Relaxed structures: FeCo2NiB2

Shear strain was applied to FeCo2NiB2 between [010] and [100]. The strain is the decrease of the right angle between them, in hundredths of a radian. Indices refer to the conventional cell of the ordered crystal (Cm). Only the atoms relaxed in the strained cells.

FeCo2NiB2 (Cm), +1.2% shear strain between [010] and [100], spin-polarized, relaxed in PBEsol:
6
Lattice="-2.0668 3.453 0 2.1084 3.478 0 -0.0208 -3.4624 -3.52" pbc="T T T"
Ni -0.011 -1.731 -2.921
Co -0.001 0.569 -1.777
Fe 0.023 2.878 -1.762
Co 0.031 5.202 -0.573
B -1.022 3.469 -0.007
B 1.063 3.482 -0.001

FeCo2NiB2 (Cm), +2.4% shear strain between [010] and [100], spin-polarized, relaxed in PBEsol:
6
Lattice="-2.046 3.4404 0 2.1292 3.4905 0 -0.0415 -3.4624 -3.52" pbc="T T T"
B 1.043 0.025 -3.518
Ni -0.021 -1.731 -2.921
Co -0.003 0.568 -1.777
Fe 0.045 2.878 -1.762
Co 0.062 5.202 -0.573
B -1.001 3.463 -0.009

FeCo2NiB2 (Cm), +3.6% shear strain between [010] and [100], spin-polarized, relaxed in PBEsol:
6
Lattice="-2.0252 3.4279 0 2.15 3.5031 0 -0.0623 -3.4624 -3.52" pbc="T T T"
B 1.043 0.032 -3.515
Ni -0.032 -1.731 -2.921
Co -0.004 0.568 -1.777
Fe 0.068 2.878 -1.761
Co 0.093 5.201 -0.573
B -0.981 3.457 -0.012
